Crystal record: Rb3Cr2O2F7 (C2/c)

The starting structure is that of Cs3V2O2F7 (C2/c), with V replaced by Cr, and Cs replaced by Rb.

Method
VASP relaxed the atoms and the lattice in PBE+U, with PBE PAW potentials (O, F, Cr_pv, Rb_sv), a 520 eV cutoff, Gaussian smearing of 0.05 eV, U = 3.7 eV on Cr d and 4×4×2 k-points along the computed cell's own vectors. r2SCAN was run once at that geometry, with no U, from the same starting spins. Its potential for Cr has the 3p shell in the core. The spins are collinear and spin–orbit coupling is left out, so no moment has an orbital part. An atom's moment is the part within a sphere round it, so the atoms' moments needn't add up to the cell's. In a test, such moments on V to Ni lay typically 0.2 to 0.4 μB from measured ordered moments. In a test, a search of spin orders like the one below ended with antiparallel spins for three in four known antiferromagnets, and with parallel ones for seven in eight ferromagnets.

Computing times, on virtual CPUs of a shared Intel Xeon server
Method | k-points | Work | Runs | Total CPU time
PBE+U (VASP) | 4×4×2 | 1 cell of 28 atoms, relaxed | 6 | 8.3 h
r2SCAN (VASP) | 4×4×2 | 1 cell of 28 atoms, fixed geometry | 1 | 2.9 h
A total includes any relaxation, mostly from another method's geometry, and further runs for band edges, spin states, other properties or references, whose cells and meshes can differ.

The PBE+U formation energy is against the pure elements, each relaxed by the same method but with no U on Cr. It includes the fitted corrections of Wang et al. (2021) that the Materials Project uses: −0.687 eV for each O, −0.462 eV for each F and −1.999 eV for each Cr. In a test on known compounds, such values lay typically 0.05 eV per atom from measured enthalpies, and over 0.18 in one case of ten. It doesn't show whether the crystal is stable against other compounds.

Structure
The crystal is monoclinic, C2/c (No. 15), with a = 6.128 Å, b = 10.598 Å, c = 14.924 Å, β = 90.6°. These and the sites are of the conventional cell, and the computed one has 28 atoms.

Element | Site | Position | Spin moment in PBE+U (μB) | Spin moment in r2SCAN (μB)
O | 8f | 0.2211, 0.0745, 0.4026 | −0.18 | −0.16
F | 8f | 0.2972, 0.4294, 0.2466 | 0.00 | 0.00
F | 4e | 0, 0.1407, 1/4 | 0.01 | 0.02
F | 8f | 0.2344, 0.0693, 0.0972 | 0.00 | 0.01
F | 8f | 0.0051, 0.1528, 0.5930 | 0.01 | 0.02
Cr | 8f | 0.0150, 0.0039, 0.3488 | 2.16 | 2.08
Rb | 4e | 0, 0.6684, 1/4 | 0.00 | 0.00
Rb | 8f | 0.0026, 0.3345, 0.4389 | 0.00 | 0.00

Results
Net spin moment of the 28-atom cell: PBE+U gives 8.00 μB, r2SCAN gives 8.00 μB
Formation energy: PBE+U gives −2.713 eV/atom
Volume: PBE+U gives 17.31 Å³ per atom

In PBE+U the state given has parallel spins, and a gap at the computed k-points. Its spins started with sizes of 4 μB on Cr. The crystal was first relaxed from a start with parallel spins, and two other patterns of signs were then tried at that geometry. The first state is the one given. The nearest other had antiparallel spins that cancel, and lay within 1 meV per atom of Cr of it, above or below. So small a difference leaves the true order open. The relaxation kept the symmetry of the atoms and their starting spins. Any distortions of under 0.02 Å were then averaged out.